Relaxed structures: PtTe2

In PtTe2, one Te atom in 18 was replaced by As, Se or Bi. All runs used one cell of 27 atoms, in which the atoms and the lattice relaxed.

As substituting for Te in PtTe2 (P-3m1), 1 in 18, relaxed in PBE+D3(BJ) (VASP):
{"group": "R3m", "cell": {"a": 12.103, "c": 15.179}, "sites": [["As", "3a", 0, 0, 0.1411], ["Pt", "9b", 0.1088, 0.2177, 0.2201], ["Pt", "9b", 0.1094, 0.5547, 0.2229], ["Pt", "9b", 0.111, 0.5555, 0.5551], ["Te", "3a", 0, 0, 0.468], ["Te", "3a", 0, 0, 0.7986], ["Te", "9b", 0.2185, 0.1092, 0.98], ["Te", "9b", 0.2201, 0.11, 0.3097], ["Te", "9b", 0.2216, 0.4432, 0.3116], ["Te", "18c", 0.0007, 0.3337, 0.799]]}

Se substituting for Te in PtTe2 (P-3m1), 1 in 18, relaxed in PBE+D3(BJ) (VASP):
{"group": "R3m", "cell": {"a": 12.11, "c": 15.204}, "sites": [["Pt", "9b", 0.1094, 0.2187, 0.5547], ["Pt", "9b", 0.1096, 0.5548, 0.5555], ["Pt", "9b", 0.1111, 0.2221, 0.2221], ["Se", "3a", 0, 0, 0.4729], ["Te", "3a", 0, 0, 0.1319], ["Te", "3a", 0, 0, 0.8002], ["Te", "9b", 0.2207, 0.1104, 0.3126], ["Te", "9b", 0.2208, 0.4416, 0.6433], ["Te", "9b", 0.2222, 0.4444, 0.3117], ["Te", "18c", 0.0011, 0.3341, 0.1325]]}

Bi substituting for Te in PtTe2 (P-3m1), 1 in 18, relaxed in PBE+D3(BJ) (VASP):
{"group": "R3m", "cell": {"a": 12.166, "c": 15.299}, "sites": [["Bi", "3a", 0, 0, 0.4628], ["Pt", "9b", 0.1073, 0.5536, 0.2234], ["Pt", "9b", 0.1101, 0.555, 0.8881], ["Pt", "9b", 0.1108, 0.2215, 0.8895], ["Te", "3a", 0, 0, 0.133], ["Te", "3a", 0, 0, 0.8008], ["Te", "9b", 0.2185, 0.1092, 0.9807], ["Te", "9b", 0.2195, 0.1098, 0.6421], ["Te", "9b", 0.2211, 0.1105, 0.31], ["Te", "18c", 0.0009, 0.334, 0.467]]}
